CaIn4Sb2 (C2/m)

CaIn4Sb2 was built from BaIn4Bi2 (C2/m) by replacing Ba by Ca, then replacing Bi by Sb.

Structure relaxed by PBEsol in a DFT program. Relaxed separately: the hybrid HSE06, the machine-learned potential PET-MAD-S 1.6 and r2SCAN.

Computing times, on virtual CPUs of a shared AMD EPYC server
Method | k-points | One run
PBEsol | 9×9×5 | 84 s on 1 CPU
r2SCAN | 9×9×5 | 74 s on 1 CPU
HSE12 | 7×7×4 | 57 s on 6 CPUs
HSE06 | 7×7×4 | 54 s on 6 CPUs
PET-MAD-S 1.6 | n/a | under 1 s on 1 CPU
One run is the wall time to compute the 7-atom cell from scratch, at fixed geometry with those k-points, plus any analysis of its bands, orbitals and charges, which differs between methods.

PBEsol: This metal's shear constants change too much with the k-mesh or smearing to give. HSE06 tends to make a metal's bands too wide and its moments too large, so a GGA is often nearer to measurement. The density of states is a broadened average over interpolated bands, and can be 20% or more from the value at the Fermi level itself.

Property | PBEsol | HSE06 | PET-MAD-S 1.6 | r2SCAN
Formation energy (eV/atom) | −0.232 | −0.220 | −0.243 | −0.242
Volume per atom (Å³) | 26.23 | 27.54 | 27.60 | 27.44
Bulk modulus (GPa) | 43 | n/a | 36 | 37
Density of states within 0.4 eV of E_F (states/eV per atom) | 0.48 | 0.41 | n/a | 0.45

It has no band gap in PBEsol, and the states at the Fermi level are mainly In p and Sb p. It has none in HSE12 or HSE06 either.

At 0 K, PBEsol finds no imaginary vibration at the zone centre, though PET-MAD-S 1.6 finds it unstable, with imaginary vibration in a supercell of 56 atoms (down to 32i cm⁻¹).

The crystal is monoclinic, C2/m (No. 12), with a = 10.882 Å, b = 4.154 Å, c = 8.277 Å, β = 101.1°. Its sites are In 4i (0.1548, 0, 0.407), 4i (0.4315, 0, 0.311); Ca 2a (0, 0, 0); Sb 4i (0.7290, 0, 0.135).